Relaxed structures: ScBO3

The amount of N in ScBO3 was varied, by putting it in place of one O atom in cells of 20 and 10 atoms. In each cell the atoms and the lattice relaxed.

N substituting for O in ScBO3 (R-3c), 8.33% N, spin-polarized, relaxed in r2SCAN (VASP):
20
Lattice="2.4039 4.1376 0.017 4.8079 0 0 0 -2.8005 -10.271" pbc="T T T"
Sc 4.806 -2.781 -10.229
B 2.385 -1.386 -8.963
O 3.767 -1.375 -8.98
O 1.687 -0.195 -8.948
O 4.108 1.554 -8.942
Sc 4.788 -0.018 -7.683
O 0.675 -1.59 -6.419
O 3.079 0.158 -6.411
B 2.387 1.353 -6.407
O 5.813 1.353 -6.407
Sc 4.788 2.724 -5.13
O 1.363 -0.057 -3.85
B 4.789 -0.046 -3.867
O 4.108 1.152 -3.871
O 6.495 2.901 -3.865
Sc 2.402 1.349 -2.601
O 3.166 -0.179 -1.331
N 3.454 2.753 -1.271
B 4.893 2.753 -1.271
O 5.57 1.548 -1.229

N substituting for O in ScBO3 (R-3c), 16.7% N, spin-polarized, relaxed in r2SCAN (VASP):
10
Lattice="2.4201 4.1402 0.0337 4.8402 0 0 2.4201 -1.4214 -5.1672" pbc="T T T"
Sc 9.659 2.725 -5.102
B 4.804 -0.031 -3.867
O 6.188 -0.031 -3.867
O 4.115 1.163 -3.857
O 6.535 2.915 -3.843
Sc 7.239 1.353 -2.598
O 3.165 -0.185 -1.335
N 3.466 2.75 -1.267
B 4.907 2.75 -1.267
O 5.585 1.544 -1.232
